Relaxed structures: Co2B

The amount of V in Co2B was varied, by putting it in place of one Co atom in cells of 24 and 6 atoms. In each cell the atoms and the lattice relaxed.

Co2B (I4/mcm), spin-polarized, relaxed in HISS:
{"group": "I4/mcm", "cell": {"a": 4.865, "c": 4.39}, "sites": [["B", "4a", 0, 0, 0.25], ["Co", "8h", 0.1727, 0.3273, 0.5]]}

V substituting for Co in Co2B (I4/mcm), 6.25% V, spin-polarized, relaxed in r2SCAN:
{"group": "Imm2", "cell": {"a": 7.068, "b": 8.436, "c": 6.991}, "sites": [["B", "8e", 0.2445, 0.3675, 0.2487], ["B", "8e", 0.2498, 0.3777, 0.7491], ["Co", "2a", 0, 0, 0.1677], ["Co", "2b", 0, 0.5, 0.1681], ["Co", "2b", 0, 0.5, 0.8324], ["Co", "4c", 0.1664, 0.5, 0.4992], ["Co", "4c", 0.1695, 0, 0.5037], ["Co", "4d", 0, 0.2481, 0.3312], ["Co", "4d", 0, 0.2497, 0.668], ["Co", "8e", 0.1658, 0.2488, 0.9998], ["V", "2a", 0, 0, 0.8376]]}

V substituting for Co in Co2B (I4/mcm), 6.25% V, spin-polarized, relaxed in PBEsol:
{"group": "Imm2", "cell": {"a": 7.023, "b": 8.345, "c": 6.935}, "sites": [["B", "8e", 0.2407, 0.3615, 0.2481], ["B", "8e", 0.2496, 0.3731, 0.749], ["Co", "2a", 0, 0, 0.1671], ["Co", "2b", 0, 0.5, 0.1668], ["Co", "2b", 0, 0.5, 0.8295], ["Co", "4c", 0.1686, 0, 0.5072], ["Co", "4c", 0.1691, 0.5, 0.4958], ["Co", "4d", 0, 0.2459, 0.6676], ["Co", "4d", 0, 0.2478, 0.3372], ["Co", "8e", 0.1642, 0.2502, 0.9977], ["V", "2a", 0, 0, 0.8418]]}

V substituting for Co in Co2B (I4/mcm), 25% V, spin-polarized, relaxed in r2SCAN:
6
Lattice="-2.585 2.585 2.083 2.585 -2.585 2.083 2.4965 2.4965 -2.083" pbc="T T T"
Co 1.691 0.807 0
V 0.743 3.328 0
B 0.025 0.025 1.042
Co 1.701 -0.884 2.083
Co 0.807 1.691 2.083
B 0.025 0.025 3.125

V substituting for Co in Co2B (I4/mcm), 25% V, spin-polarized, relaxed in PBEsol:
6
Lattice="-2.6131 2.6131 2.0504 2.6131 -2.6131 2.0504 2.4498 2.4498 -2.0504" pbc="T T T"
Co 1.69 0.773 0
V 0.681 3.294 0
B 0.028 0.028 1.025
Co 1.702 -0.912 2.05
Co 0.773 1.69 2.05
B 0.028 0.028 3.076

V substituting for Co in Co2B (I4/mcm), 25% V, spin-polarized, relaxed in HSE06 (doubtful):
6
Lattice="-2.6065 2.6065 2.087 2.6065 -2.6065 2.087 2.5218 2.5218 -2.087" pbc="T T T"
Co 1.713 0.821 0
V 0.779 3.386 0
B 0.012 0.012 1.044
Co 1.705 -0.901 2.087
Co 0.821 1.713 2.087
B 0.012 0.012 3.131

V substituting for Co in Co2B (I4/mcm), 25% V, spin-polarized, relaxed in HISS (doubtful):
6
Lattice="-2.6172 2.6172 2.0828 2.6172 -2.6172 2.0828 2.5207 2.5207 -2.0828" pbc="T T T"
Co 1.713 0.827 0
V 0.771 3.388 0
B 0.017 0.017 1.041
Co 1.696 -0.921 2.083
Co 0.827 1.713 2.083
B 0.017 0.017 3.124
